Monoclinic Cu2Ga2Se3Te from first principles

This crystal was built from Cu2In2Se3Te (C2; itself made from CuInSe2 by substitution) by replacing In by Ga.

The geometry is from PBE (GPAW, 550 eV cutoff) under symmetry constraints. Values from the machine-learned potential MACE-MPA-0 follow a separate relaxation.

Computing times, on virtual CPUs of a shared server
Method | k-points | One run
PBE (GPAW) | 7×7×7 | 3.2 min on 8 CPUs
MACE-MPA-0 | n/a | under 1 s on 1 CPU
One run is the wall time to compute the 8-atom cell from scratch, at fixed geometry with those k-points, plus any analysis of its bands, orbitals and charges, which differs between methods.

Spin-orbit coupling is left out of the properties listed below, though the crystal holds Te.

Property | Method and value
Band gap (eV) | PBE gives 0.03
Formation energy (eV/atom) | PBE gives −0.428, MACE-MPA-0 gives −0.437
Volume per atom (Å³) | PBE gives 24.12, MACE-MPA-0 gives 24.05
Bulk modulus (GPa) | MACE-MPA-0 gives 54

The PBE gap is so narrow that the bands may be crossed or inverted.

At 0 K, MACE-MPA-0 finds no imaginary vibration in a supercell of 64 atoms.

Monoclinic, C2 (No. 5), with a = 12.845 Å, b = 5.784 Å, c = 5.798 Å, β = 116.4°
Cu 4c (0.1311, 0.114, 0.369)
Se 4c (0.2498, 0.377, 0.254), 2a (0, 0.885, 0)
Ga 4c (0.3720, 0.136, 0.113)
Te 2b (0, 0.362, 1/2)

Ga has 3 Se at 2.48 to 2.50 and 1 Te at 2.64 Å; Cu has 3 Se at 2.44 to 2.45 and 1 Te at 2.57 Å.